Relaxed structures: Bi2SbSe3

In Bi2SbSe3, every Sb atom was replaced by P, As or Ta. Each began in the structure of Bi2SbSe3, and the atoms and the lattice relaxed within its symmetry.

Bi2AsSe3 (P3m1), held on the lattice of Bi2SbSe3, relaxed in PBE+D3(BJ) (VASP):
{"group": "P3m1", "cell": {"a": 4.181, "c": 22.474}, "sites": [["As", "1a", 0, 0, 0.8745], ["As", "1c", "2/3", "1/3", 0.4674], ["Bi", "1a", 0, 0, 0.1203], ["Bi", "1b", "1/3", "2/3", 0.2924], ["Bi", "1b", "1/3", "2/3", 0.5324], ["Bi", "1c", "2/3", "1/3", 0.718], ["Se", "1a", 0, 0, 0.3624], ["Se", "1a", 0, 0, 0.6455], ["Se", "1b", "1/3", "2/3", 0.0504], ["Se", "1b", "1/3", "2/3", 0.8002], ["Se", "1c", "2/3", "1/3", 0.2063], ["Se", "1c", "2/3", "1/3", 0.9301]]}
